Relaxed structures: Sr3AlO4F

In Sr3AlO4F, every Sr atom was replaced by Ca or Ba. Each began in the structure of Sr3AlO4F, and the atoms and the lattice relaxed within its symmetry.

Sr3AlO4F (I4/mcm), relaxed in PBEsol:
{"group": "I4/mcm", "cell": {"a": 6.705, "c": 11.132}, "sites": [["Al", "4b", 0, 0.5, 0.25], ["F", "4c", 0, 0, 0], ["O", "16l", 0.144, 0.356, 0.1476], ["Sr", "4a", 0, 0, 0.25], ["Sr", "8h", 0.1675, 0.3325, 0.5]]}

Sr3AlO4F (I4/mcm), relaxed in r2SCAN+D3(BJ)-ATM:
{"group": "I4/mcm", "cell": {"a": 6.73, "c": 11.133}, "sites": [["Al", "4b", 0, 0.5, 0.25], ["F", "4c", 0, 0, 0], ["O", "16l", 0.143, 0.357, 0.1483], ["Sr", "4a", 0, 0, 0.25], ["Sr", "8h", 0.1675, 0.3325, 0.5]]}

Ca3AlO4F (I4/mcm), relaxed in r2SCAN+D3(BJ)-ATM:
{"group": "I4/mcm", "cell": {"a": 6.322, "c": 10.778}, "sites": [["Al", "4b", 0, 0.5, 0.25], ["Ca", "4a", 0, 0, 0.25], ["Ca", "8h", 0.1668, 0.3332, 0.5], ["F", "4c", 0, 0, 0], ["O", "16l", 0.1495, 0.3505, 0.1444]]}

Ba3AlO4F (I4/mcm), relaxed in PBEsol:
{"group": "I4/mcm", "cell": {"a": 7.145, "c": 11.484}, "sites": [["Al", "4b", 0, 0.5, 0.25], ["Ba", "4a", 0, 0, 0.25], ["Ba", "8h", 0.169, 0.331, 0.5], ["F", "4c", 0, 0, 0], ["O", "16l", 0.1378, 0.3622, 0.1519]]}

Ba3AlO4F (I4/mcm), relaxed in r2SCAN+D3(BJ)-ATM:
{"group": "I4/mcm", "cell": {"a": 7.199, "c": 11.507}, "sites": [["Al", "4b", 0, 0.5, 0.25], ["Ba", "4a", 0, 0, 0.25], ["Ba", "8h", 0.1695, 0.3305, 0.5], ["F", "4c", 0, 0, 0], ["O", "16l", 0.1364, 0.3636, 0.1529]]}

Ca3AlO4F (I4/mcm), held on the lattice of Sr3AlO4F, relaxed in r2SCAN:
{"group": "I4/mcm", "cell": {"a": 6.754, "c": 11.158}, "sites": [["Al", "4b", 0, 0.5, 0.25], ["Ca", "4a", 0, 0, 0.25], ["Ca", "8h", 0.1749, 0.3251, 0.5], ["F", "4c", 0, 0, 0], ["O", "16l", 0.1429, 0.3571, 0.145]]}

Ca3AlO4F (I4/mcm), held on the lattice of Sr3AlO4F, relaxed in PBEsol:
{"group": "I4/mcm", "cell": {"a": 6.705, "c": 11.132}, "sites": [["Al", "4b", 0, 0.5, 0.25], ["Ca", "4a", 0, 0, 0.25], ["Ca", "8h", 0.1751, 0.3249, 0.5], ["F", "4c", 0, 0, 0], ["O", "16l", 0.1442, 0.3558, 0.1443]]}

Ca3AlO4F (I4/mcm), held on the lattice of Sr3AlO4F, relaxed in r2SCAN+D3(BJ)-ATM:
{"group": "I4/mcm", "cell": {"a": 6.73, "c": 11.133}, "sites": [["Al", "4b", 0, 0.5, 0.25], ["Ca", "4a", 0, 0, 0.25], ["Ca", "8h", 0.1744, 0.3256, 0.5], ["F", "4c", 0, 0, 0], ["O", "16l", 0.1432, 0.3568, 0.1449]]}
